Relaxed structures from a DFT study of interstitial Na in LiNbO3 (R3c)

They can include metastable forms and reference structures, such as a clean host or a free molecule. Learned potentials proposed many of the starting structures, and made any amorphous part.

A periodic cell (Li16NaNb16O48, net moment 1 μB), relaxed in HSE06:
81
Lattice="-5.1376 -8.8986 0 -10.2753 0 0 -5.1376 -2.9662 -9.2559" pbc="T T T"
Li -15.387 -11.778 -9.252
Li -5.102 -2.917 -8.815
Nb -17.972 -10.284 -8.558
Nb -12.733 -10.346 -8.558
Nb -15.37 -5.891 -8.526
Nb -10.235 -5.914 -8.549
O -14.408 -10.581 -7.688
O -12.14 -8.829 -7.655
O -6.738 -6.094 -7.661
O -9.585 -4.395 -7.652
O -11.781 -2.755 -7.703
O -9.281 -10.604 -7.575
O -17.304 -8.809 -7.641
O -14.37 -7.198 -7.649
O -9.243 -7.218 -7.634
O -11.869 -6.113 -7.628
O -14.734 -4.387 -7.604
O -6.652 -2.767 -7.581
Li -15.36 -8.881 -7.109
Li -12.773 -4.362 -6.971
Li -10.223 -8.905 -6.947
Li -7.66 -4.399 -6.936
Nb -10.233 -2.943 -6.302
Nb -7.699 -7.357 -6.244
Nb -12.776 -7.35 -6.23
Nb -5.099 -2.937 -6.149
O -16.049 -10.306 -5.401
O -13.79 -8.704 -5.358
O -16.31 -7.567 -5.386
O -11.249 -4.231 -5.395
O -10.859 -10.303 -5.317
O -8.658 -8.685 -5.333
O -11.176 -7.596 -5.3
O -13.43 -5.891 -5.299
O -8.323 -5.851 -5.345
O -6.092 -4.263 -5.296
O -13.726 -3.139 -5.288
O -8.625 -3.129 -5.343
Li -17.94 -10.346 -4.62
Li -12.779 -10.344 -4.625
Li -15.375 -5.902 -4.599
Li -10.263 -5.857 -4.615
Nb -15.403 -8.887 -4.114
Nb -10.191 -8.863 -3.896
Nb -12.767 -4.363 -3.912
Nb -7.691 -4.407 -3.908
O -11.676 -5.627 -3.065
O -11.808 -9.192 -3.035
O -6.696 -9.117 -3.02
O -14.933 -7.386 -3.046
O -9.591 -7.354 -2.996
O -6.745 -5.72 -3.008
O -4.094 -4.674 -3.001
O -9.313 -4.591 -3.006
O -12.137 -2.875 -3.002
O -7.048 -2.896 -3.005
O -4.054 -1.292 -3.021
O -9.267 -1.189 -3.002
Na -12.836 -7.344 -2.441
Li -7.655 -7.4 -2.313
Li -10.223 -2.918 -2.338
Li -5.081 -2.945 -2.325
Li -15.387 -8.862 -1.633
Nb -10.205 -5.866 -1.574
Nb -5.166 -5.864 -1.632
Nb -7.654 -1.474 -1.58
Nb -2.539 -1.44 -1.582
O -13.54 -8.872 -0.715
O -8.33 -8.844 -0.715
O -6.09 -7.378 -0.677
O -11.216 -7.172 -0.704
O -8.566 -6.095 -0.701
O -10.87 -4.354 -0.69
O -5.735 -4.316 -0.694
O -8.669 -2.778 -0.71
O -3.508 -2.773 -0.698
O -11.126 -1.565 -0.7
O -6.038 -1.637 -0.677
O -13.765 -6.161 -0.589
Li -12.811 -4.453 -0.036
Li -7.649 -4.411 -0.011

A periodic cell (Li16NaNb16O48, charge +1), relaxed in DD-RSH-CAM:
81
Lattice="-5.1376 -8.8986 0 -10.2753 0 0 -5.1376 -2.9662 -9.2559" pbc="T T T"
Li -5.094 -2.933 -8.817
Nb -17.945 -10.34 -8.536
Nb -12.788 -10.344 -8.524
Nb -15.367 -5.891 -8.525
Nb -10.229 -5.887 -8.531
O -14.414 -10.581 -7.661
O -17.347 -8.829 -7.665
O -6.727 -6.119 -7.668
O -11.787 -2.739 -7.687
O -9.276 -10.601 -7.615
O -12.171 -8.837 -7.649
O -14.364 -7.174 -7.645
O -9.236 -7.19 -7.641
O -11.849 -6.133 -7.632
O -14.759 -4.381 -7.607
O -9.61 -4.386 -7.633
O -6.647 -2.735 -7.606
Li -15.384 -8.856 -7.106
Li -10.226 -8.899 -6.96
Li -12.788 -4.385 -6.968
Li -7.643 -4.408 -6.951
Nb -12.777 -7.354 -6.223
Nb -7.705 -7.356 -6.244
Nb -10.221 -2.948 -6.243
Nb -5.094 -2.938 -6.149
O -16.028 -10.314 -5.38
O -16.326 -7.598 -5.389
O -11.258 -4.21 -5.369
O -10.835 -10.31 -5.323
O -13.801 -8.683 -5.347
O -8.67 -8.665 -5.336
O -11.193 -7.611 -5.295
O -13.407 -5.888 -5.303
O -8.291 -5.858 -5.334
O -6.102 -4.234 -5.294
O -13.74 -3.152 -5.288
O -8.632 -3.144 -5.316
Li -17.943 -10.341 -4.618
Li -12.77 -10.33 -4.62
Li -15.369 -5.904 -4.609
Li -10.256 -5.872 -4.614
Nb -15.398 -8.871 -4.103
Nb -10.192 -8.867 -3.898
Nb -12.78 -4.377 -3.898
Nb -7.672 -4.414 -3.887
O -11.689 -5.609 -3.056
O -11.791 -9.218 -3.032
O -6.674 -9.13 -3.011
O -14.929 -7.388 -3.036
O -9.623 -7.358 -2.991
O -6.686 -5.695 -2.982
O -4.119 -4.698 -2.997
O -9.277 -4.632 -2.997
O -12.175 -2.892 -2.99
O -7.069 -2.903 -2.992
O -4.038 -1.262 -3.017
O -9.258 -1.164 -2.995
Na -12.812 -7.372 -2.478
Li -7.659 -7.396 -2.343
Li -10.224 -2.925 -2.344
Li -5.078 -2.929 -2.334
Li -15.374 -8.876 -1.64
Nb -10.211 -5.873 -1.568
Nb -5.12 -5.878 -1.581
Nb -7.66 -1.473 -1.584
Nb -2.535 -1.435 -1.584
O -13.518 -8.856 -0.718
O -8.284 -8.826 -0.708
O -6.053 -7.28 -0.708
O -11.243 -7.159 -0.702
O -13.788 -6.129 -0.691
O -8.591 -6.118 -0.688
O -10.843 -4.361 -0.691
O -5.736 -4.38 -0.693
O -8.68 -2.753 -0.711
O -3.537 -2.739 -0.697
O -6.059 -1.666 -0.667
O -11.139 -1.572 -0.703
Li -10.241 -8.825 -0.027
Li -12.794 -4.414 -0.028
Li -7.672 -4.407 -0.008

A periodic cell (Li16NaNb16O48, net moment 1 μB), relaxed in DD-RSH-CAM:
81
Lattice="-5.1376 -8.8986 0 -10.2753 0 0 -5.1376 -2.9662 -9.2559" pbc="T T T"
Nb -10.312 -5.962 -8.836
Nb -12.877 -10.355 -8.601
Nb -18.062 -10.278 -8.578
Nb -15.527 -5.88 -8.575
O -14.513 -10.58 -7.703
O -9.396 -10.57 -7.682
O -12.298 -8.86 -7.67
O -17.464 -8.749 -7.709
O -14.484 -7.133 -7.677
O -9.342 -7.126 -7.683
O -6.86 -6.096 -7.689
O -15.006 -4.325 -7.727
O -6.779 -2.737 -7.676
O -11.843 -2.574 -7.704
O -11.914 -6.273 -7.638
O -9.81 -4.368 -7.586
Na -12.9 -4.389 -7.192
Li -15.465 -8.877 -6.98
Li -10.34 -8.848 -7.006
Li -7.796 -4.415 -7.03
Nb -7.79 -7.362 -6.256
Nb -12.875 -7.344 -6.306
Li -10.38 -5.837 -6.335
Nb -10.256 -2.944 -6.322
Nb -5.235 -2.906 -6.245
O -16.073 -10.279 -5.387
O -10.978 -10.278 -5.378
O -13.929 -8.663 -5.387
O -8.785 -8.661 -5.382
O -16.449 -7.565 -5.382
O -11.239 -7.526 -5.366
O -13.514 -5.867 -5.353
O -8.512 -5.848 -5.391
O -11.301 -4.242 -5.358
O -6.233 -4.217 -5.371
O -13.893 -3.144 -5.372
O -8.691 -3.123 -5.347
Li -12.896 -10.301 -4.678
Li -7.742 -10.349 -4.713
Li -5.167 -5.894 -4.696
Li -10.305 -5.885 -4.206
Nb -15.453 -8.896 -4.029
Nb -12.88 -4.42 -3.986
Nb -10.339 -8.837 -3.943
Nb -7.767 -4.39 -3.942
O -11.961 -9.074 -3.073
O -6.815 -9.08 -3.104
O -14.871 -7.341 -3.092
O -6.783 -5.72 -3.105
O -4.24 -4.663 -3.107
O -12.305 -2.878 -3.102
O -9.313 -1.246 -3.057
O -4.203 -1.236 -3.083
O -9.733 -7.324 -3.029
O -11.87 -5.677 -3.045
O -9.388 -4.639 -3.032
O -7.151 -2.898 -3.049
Li -5.173 -2.968 -2.545
Li -12.884 -7.363 -2.385
Li -7.756 -7.395 -2.374
Li -10.359 -2.927 -2.373
Nb -5.184 -5.946 -1.719
Nb -2.585 -1.414 -1.699
Nb -10.333 -5.873 -1.567
Nb -7.806 -1.423 -1.635
O -5.821 -4.387 -0.88
O -8.368 -8.804 -0.778
O -6.222 -7.184 -0.761
O -13.862 -6.115 -0.772
O -3.569 -2.703 -0.784
O -11.256 -1.678 -0.801
O -13.522 -8.82 -0.727
O -11.361 -7.162 -0.747
O -8.72 -6.081 -0.707
O -10.978 -4.35 -0.728
O -8.762 -2.711 -0.718
O -6.166 -1.635 -0.729
Li -5.192 -8.873 -0.004
Li -10.328 -8.835 -0.011
Li -7.755 -4.419 -0.003
Li -2.61 -4.391 -0.015

A periodic cell (Li16NaNb16O48, net moment 1 μB), relaxed in DD-RSH-CAM:
81
Lattice="-5.1376 -8.8986 0 -10.2753 0 0 -5.1376 -2.9662 -9.2559" pbc="T T T"
Li -15.389 -11.779 -9.253
Li -5.106 -2.914 -8.806
Nb -17.983 -10.278 -8.561
Nb -12.721 -10.35 -8.558
Nb -15.368 -5.888 -8.527
Nb -10.229 -5.91 -8.547
O -14.394 -10.601 -7.688
O -12.162 -8.831 -7.654
O -6.722 -6.11 -7.66
O -9.604 -4.399 -7.655
O -11.771 -2.734 -7.705
O -9.274 -10.615 -7.575
O -17.323 -8.814 -7.633
O -14.363 -7.178 -7.648
O -9.234 -7.197 -7.637
O -11.849 -6.134 -7.636
O -14.755 -4.385 -7.607
O -6.642 -2.751 -7.574
Li -15.357 -8.883 -7.116
Li -10.225 -8.904 -6.952
Li -12.767 -4.358 -6.986
Li -7.659 -4.397 -6.945
Nb -10.235 -2.938 -6.306
Nb -12.775 -7.351 -6.227
Nb -7.7 -7.355 -6.241
Nb -5.097 -2.938 -6.143
O -16.022 -10.303 -5.393
O -13.799 -8.683 -5.354
O -16.327 -7.581 -5.374
O -11.257 -4.208 -5.397
O -10.836 -10.308 -5.309
O -8.667 -8.663 -5.332
O -11.191 -7.615 -5.301
O -13.407 -5.893 -5.306
O -8.304 -5.851 -5.349
O -6.099 -4.241 -5.291
O -13.733 -3.154 -5.291
O -8.637 -3.15 -5.346
Li -17.939 -10.345 -4.625
Li -12.778 -10.343 -4.629
Li -15.373 -5.899 -4.603
Li -10.268 -5.856 -4.62
Nb -15.402 -8.882 -4.101
Nb -10.195 -8.861 -3.892
Nb -12.766 -4.368 -3.908
Nb -7.697 -4.408 -3.908
O -11.675 -5.615 -3.065
O -11.794 -9.205 -3.031
O -6.682 -9.129 -3.014
O -14.942 -7.382 -3.027
O -9.613 -7.356 -2.994
O -6.744 -5.706 -3.017
O -4.085 -4.675 -3.009
O -9.303 -4.609 -3.007
O -12.156 -2.879 -3.003
O -7.078 -2.898 -3.007
O -4.047 -1.271 -3.021
O -9.264 -1.167 -2.996
Na -12.828 -7.351 -2.447
Li -7.656 -7.398 -2.314
Li -10.225 -2.921 -2.345
Li -5.088 -2.941 -2.33
Li -15.39 -8.859 -1.623
Nb -10.206 -5.869 -1.573
Nb -5.166 -5.862 -1.642
Nb -7.658 -1.472 -1.579
Nb -2.54 -1.441 -1.579
O -13.525 -8.879 -0.714
O -8.315 -8.852 -0.711
O -6.1 -7.372 -0.665
O -11.219 -7.156 -0.7
O -8.579 -6.112 -0.7
O -10.848 -4.358 -0.688
O -5.717 -4.338 -0.7
O -8.676 -2.761 -0.707
O -3.518 -2.757 -0.7
O -6.053 -1.66 -0.675
O -11.139 -1.58 -0.703
O -13.756 -6.178 -0.597
Li -12.81 -4.455 -0.044
Li -7.652 -4.413 -0.021

A periodic cell (Li16NaNb16O48, charge +1), relaxed in HSE06:
81
Lattice="-5.1376 -8.8986 0 -10.2753 0 0 -5.1376 -2.9662 -9.2559" pbc="T T T"
Li -15.493 -11.826 -9.24
Li -12.889 -7.392 -9.23
Li -7.762 -7.401 -9.238
Li -5.202 -2.977 -9.235
Nb -10.296 -5.931 -8.732
Nb -12.885 -10.368 -8.515
Nb -18.051 -10.322 -8.525
Nb -15.505 -5.912 -8.526
O -11.832 -6.277 -7.672
O -14.982 -4.346 -7.686
O -11.814 -2.647 -7.66
O -14.511 -10.588 -7.626
O -9.384 -10.577 -7.623
O -12.251 -8.875 -7.613
O -17.414 -8.791 -7.648
O -14.432 -7.176 -7.623
O -9.313 -7.172 -7.639
O -6.838 -6.118 -7.622
O -9.757 -4.461 -7.626
O -6.776 -2.775 -7.623
Na -12.896 -4.449 -7.109
Li -15.472 -8.868 -6.955
Li -10.313 -8.869 -6.963
Li -7.772 -4.428 -6.961
Li -10.313 -5.913 -6.26
Nb -12.896 -7.427 -6.208
Nb -7.764 -7.406 -6.209
Nb -10.305 -2.925 -6.21
Nb -5.225 -2.936 -6.195
O -16.103 -10.336 -5.303
O -10.979 -10.303 -5.321
O -13.887 -8.732 -5.329
O -8.761 -8.712 -5.337
O -16.397 -7.612 -5.324
O -11.208 -7.522 -5.33
O -13.507 -5.91 -5.319
O -8.5 -5.889 -5.331
O -11.25 -4.327 -5.346
O -6.212 -4.266 -5.323
O -13.859 -3.177 -5.325
O -8.678 -3.161 -5.331
Li -12.897 -10.372 -4.628
Li -7.788 -10.386 -4.648
Li -5.191 -5.907 -4.649
Li -10.324 -5.909 -4.184
Nb -15.47 -8.88 -3.907
Nb -10.332 -8.863 -3.896
Nb -12.888 -4.436 -3.909
Nb -7.762 -4.431 -3.896
O -12.262 -2.9 -3.063
O -11.964 -9.077 -3.027
O -6.824 -9.081 -3.016
O -14.82 -7.365 -3.019
O -9.701 -7.352 -2.974
O -6.759 -5.756 -3.041
O -11.877 -5.718 -2.982
O -4.243 -4.665 -3.046
O -9.386 -4.647 -2.977
O -7.136 -2.914 -3.02
O -9.325 -1.286 -3.005
O -4.19 -1.28 -3.032
Li -5.188 -2.965 -2.47
Li -12.868 -7.375 -2.323
Li -7.773 -7.384 -2.316
Li -10.355 -2.952 -2.331
Nb -5.189 -5.958 -1.618
Nb -7.797 -1.451 -1.595
Nb -2.607 -1.437 -1.619
Nb -10.321 -5.906 -1.517
O -5.834 -4.402 -0.774
O -3.594 -2.814 -0.769
O -8.398 -8.861 -0.694
O -13.525 -8.847 -0.671
O -11.338 -7.216 -0.699
O -6.19 -7.238 -0.713
O -13.838 -6.125 -0.706
O -8.681 -6.12 -0.663
O -10.975 -4.382 -0.667
O -8.742 -2.754 -0.675
O -11.266 -1.698 -0.737
O -6.122 -1.661 -0.722

A periodic cell (Li16NaNb16O48, charge +1), relaxed in DD-RSH-CAM:
81
Lattice="-5.1376 -8.8986 0 -10.2753 0 0 -5.1376 -2.9662 -9.2559" pbc="T T T"
Li -15.497 -11.826 -9.245
Li -12.89 -7.392 -9.235
Li -7.761 -7.4 -9.245
Li -5.2 -2.979 -9.239
Nb -10.299 -5.93 -8.726
Nb -12.884 -10.369 -8.513
Nb -18.049 -10.326 -8.523
Nb -15.501 -5.91 -8.524
O -11.823 -6.28 -7.665
O -14.992 -4.351 -7.683
O -11.811 -2.635 -7.657
O -14.498 -10.608 -7.627
O -9.369 -10.593 -7.622
O -12.276 -8.876 -7.613
O -17.438 -8.795 -7.647
O -14.424 -7.156 -7.623
O -9.31 -7.152 -7.634
O -6.821 -6.135 -7.621
O -9.776 -4.467 -7.621
O -6.766 -2.754 -7.623
Na -12.897 -4.447 -7.11
Li -15.474 -8.87 -6.961
Li -10.317 -8.871 -6.97
Li -7.767 -4.428 -6.968
Li -10.313 -5.912 -6.261
Nb -12.896 -7.421 -6.209
Nb -7.768 -7.406 -6.208
Nb -10.305 -2.928 -6.21
Nb -5.222 -2.937 -6.197
O -16.08 -10.341 -5.3
O -10.957 -10.309 -5.318
O -13.892 -8.707 -5.327
O -8.768 -8.694 -5.337
O -16.414 -7.629 -5.322
O -11.22 -7.537 -5.332
O -13.49 -5.911 -5.317
O -8.483 -5.892 -5.333
O -11.257 -4.31 -5.347
O -6.218 -4.245 -5.322
O -13.871 -3.193 -5.322
O -8.691 -3.175 -5.33
Li -7.788 -10.388 -4.653
Li -5.195 -5.906 -4.654
Li -12.897 -10.37 -4.638
Li -10.324 -5.909 -4.182
Nb -15.469 -8.881 -3.906
Nb -10.331 -8.863 -3.896
Nb -12.888 -4.438 -3.909
Nb -7.763 -4.43 -3.897
O -12.284 -2.906 -3.06
O -11.948 -9.093 -3.027
O -6.808 -9.099 -3.014
O -14.844 -7.368 -3.017
O -9.721 -7.354 -2.976
O -11.869 -5.701 -2.983
O -6.753 -5.734 -3.038
O -9.375 -4.664 -2.979
O -4.228 -4.68 -3.043
O -7.156 -2.918 -3.02
O -9.317 -1.264 -3.004
O -4.182 -1.26 -3.03
Li -5.189 -2.966 -2.478
Li -12.867 -7.375 -2.331
Li -7.773 -7.383 -2.325
Li -10.357 -2.951 -2.339
Nb -5.189 -5.959 -1.616
Nb -7.797 -1.45 -1.594
Nb -2.606 -1.437 -1.617
Nb -10.322 -5.905 -1.518
O -5.811 -4.406 -0.767
O -3.603 -2.79 -0.76
O -13.503 -8.85 -0.672
O -8.376 -8.864 -0.693
O -11.345 -7.195 -0.696
O -6.199 -7.216 -0.711
O -13.851 -6.144 -0.704
O -8.696 -6.138 -0.661
O -10.952 -4.386 -0.663
O -8.75 -2.735 -0.677
O -11.28 -1.716 -0.734
O -6.136 -1.679 -0.718
